Relaxed structures: CuBr

A uniaxial stress strained CuBr along [111]. Positive strain is tensile. The atoms and the rest of the lattice relaxed, so that the only stress is the imposed one.

CuBr (F-43m), -1% uniaxial strain along [111], relaxed in PBEsol (Quantum ESPRESSO) (doubtful):
{"group": "R3m", "cell": {"a": 3.961, "c": 9.573}, "sites": [["Br", "3a", 0, 0, 0.0013], ["Cu", "3a", 0, 0, 0.7487]]}

CuBr (F-43m), +1% uniaxial strain along [111], relaxed in PBEsol (Quantum ESPRESSO) (doubtful):
{"group": "R3m", "cell": {"a": 3.932, "c": 9.766}, "sites": [["Br", "3a", 0, 0, 0.0013], ["Cu", "3a", 0, 0, 0.2487]]}

CuBr (F-43m), +2% uniaxial strain along [111], relaxed in PBEsol (Quantum ESPRESSO) (doubtful):
{"group": "R3m", "cell": {"a": 3.924, "c": 9.863}, "sites": [["Br", "3a", 0, 0, 0.0023], ["Cu", "3a", 0, 0, 0.2477]]}

CuBr (F-43m), +2% uniaxial strain along [111], other dimensions held, relaxed in PBEsol (Quantum ESPRESSO) (doubtful):
{"group": "R3m", "cell": {"a": 3.948, "c": 9.863}, "sites": [["Br", "3a", 0, 0, 0.0018], ["Cu", "3a", 0, 0, 0.2482]]}
